Relaxed structures: AgAlS2

In AgAlS2, every Ag atom was replaced by Li or Na. Each began in the structure of AgAlS2, and the atoms and the lattice relaxed within its symmetry.

AgAlS2 (R-3m), relaxed in AM05 (VASP):
{"group": "R-3m", "cell": {"a": 3.522, "c": 21.666}, "sites": [["Ag", "3a", 0, 0, 0], ["Al", "3b", 0, 0, 0.5], ["S", "6c", 0, 0, 0.1075]]}

AgAlS2 (R-3m), relaxed in vdW-DF2 (VASP):
{"group": "R-3m", "cell": {"a": 3.631, "c": 22.432}, "sites": [["Ag", "3a", 0, 0, 0], ["Al", "3b", 0, 0, 0.5], ["S", "6c", 0, 0, 0.109]]}

AgAlS2 (R-3m), relaxed in r2SCAN+D4 (our DFT code):
{"group": "R-3m", "cell": {"a": 3.509, "c": 21.817}, "sites": [["Ag", "3a", 0, 0, 0], ["Al", "3b", 0, 0, 0.5], ["S", "6c", 0, 0, 0.1078]]}

AgAlS2 (R-3m), relaxed in B1WC (VASP):
{"group": "R-3m", "cell": {"a": 3.499, "c": 21.663}, "sites": [["Ag", "3a", 0, 0, 0], ["Al", "3b", 0, 0, 0.5], ["S", "6c", 0, 0, 0.1077]]}

LiAlS2 (R-3m), unstable to distortion according to a learned potential, relaxed in r2SCAN (our DFT code):
{"group": "R-3m", "cell": {"a": 3.562, "c": 21.271}, "sites": [["Al", "3b", 0, 0, 0.5], ["Li", "3a", 0, 0, 0], ["S", "6c", 0, 0, 0.1058]]}

LiAlS2 (R-3m), unstable to distortion according to a learned potential, relaxed in AM05 (VASP):
{"group": "R-3m", "cell": {"a": 3.55, "c": 21.287}, "sites": [["Al", "3b", 0, 0, 0.5], ["Li", "3a", 0, 0, 0], ["S", "6c", 0, 0, 0.1059]]}

LiAlS2 (R-3m), unstable to distortion according to a learned potential, relaxed in vdW-DF2 (VASP):
{"group": "R-3m", "cell": {"a": 3.648, "c": 21.428}, "sites": [["Al", "3b", 0, 0, 0.5], ["Li", "3a", 0, 0, 0], ["S", "6c", 0, 0, 0.1053]]}

LiAlS2 (R-3m), unstable to distortion according to a learned potential, relaxed in r2SCAN+D4 (our DFT code):
{"group": "R-3m", "cell": {"a": 3.547, "c": 21.214}, "sites": [["Al", "3b", 0, 0, 0.5], ["Li", "3a", 0, 0, 0], ["S", "6c", 0, 0, 0.1056]]}

LiAlS2 (R-3m), unstable to distortion according to a learned potential, relaxed in B1WC (VASP):
{"group": "R-3m", "cell": {"a": 3.528, "c": 21.202}, "sites": [["Al", "3b", 0, 0, 0.5], ["Li", "3a", 0, 0, 0], ["S", "6c", 0, 0, 0.1058]]}

NaAlS2 (R-3m), unstable to distortion according to a learned potential, relaxed in r2SCAN (our DFT code):
{"group": "R-3m", "cell": {"a": 3.587, "c": 23.085}, "sites": [["Al", "3b", 0, 0, 0.5], ["Na", "3a", 0, 0, 0], ["S", "6c", 0, 0, 0.1109]]}

NaAlS2 (R-3m), unstable to distortion according to a learned potential, relaxed in AM05 (VASP):
{"group": "R-3m", "cell": {"a": 3.577, "c": 23.09}, "sites": [["Al", "3b", 0, 0, 0.5], ["Na", "3a", 0, 0, 0], ["S", "6c", 0, 0, 0.111]]}

NaAlS2 (R-3m), unstable to distortion according to a learned potential, relaxed in vdW-DF2 (VASP):
{"group": "R-3m", "cell": {"a": 3.673, "c": 23.369}, "sites": [["Al", "3b", 0, 0, 0.5], ["Na", "3a", 0, 0, 0], ["S", "6c", 0, 0, 0.1107]]}

NaAlS2 (R-3m), unstable to distortion according to a learned potential, relaxed in r2SCAN+D4 (our DFT code):
{"group": "R-3m", "cell": {"a": 3.574, "c": 23.039}, "sites": [["Al", "3b", 0, 0, 0.5], ["Na", "3a", 0, 0, 0], ["S", "6c", 0, 0, 0.1107]]}

NaAlS2 (R-3m), unstable to distortion according to a learned potential, relaxed in B1WC (VASP):
{"group": "R-3m", "cell": {"a": 3.556, "c": 22.995}, "sites": [["Al", "3b", 0, 0, 0.5], ["Na", "3a", 0, 0, 0], ["S", "6c", 0, 0, 0.1109]]}

NaAlS2 (R-3m), held on the lattice of AgAlS2, relaxed in r2SCAN (our DFT code):
{"group": "R-3m", "cell": {"a": 3.529, "c": 21.862}, "sites": [["Al", "3b", 0, 0, 0.5], ["Na", "3a", 0, 0, 0], ["S", "6c", 0, 0, 0.11]]}

NaAlS2 (R-3m), held on the lattice of AgAlS2, relaxed in AM05 (VASP):
{"group": "R-3m", "cell": {"a": 3.522, "c": 21.666}, "sites": [["Al", "3b", 0, 0, 0.5], ["Na", "3a", 0, 0, 0], ["S", "6c", 0, 0, 0.1101]]}

NaAlS2 (R-3m), held on the lattice of AgAlS2, relaxed in vdW-DF2 (VASP):
{"group": "R-3m", "cell": {"a": 3.631, "c": 22.432}, "sites": [["Al", "3b", 0, 0, 0.5], ["Na", "3a", 0, 0, 0], ["S", "6c", 0, 0, 0.1101]]}

NaAlS2 (R-3m), held on the lattice of AgAlS2, relaxed in r2SCAN+D4 (our DFT code):
{"group": "R-3m", "cell": {"a": 3.509, "c": 21.816}, "sites": [["Al", "3b", 0, 0, 0.5], ["Na", "3a", 0, 0, 0], ["S", "6c", 0, 0, 0.1098]]}

NaAlS2 (R-3m), held on the lattice of AgAlS2, relaxed in B1WC (VASP):
{"group": "R-3m", "cell": {"a": 3.499, "c": 21.664}, "sites": [["Al", "3b", 0, 0, 0.5], ["Na", "3a", 0, 0, 0], ["S", "6c", 0, 0, 0.11]]}
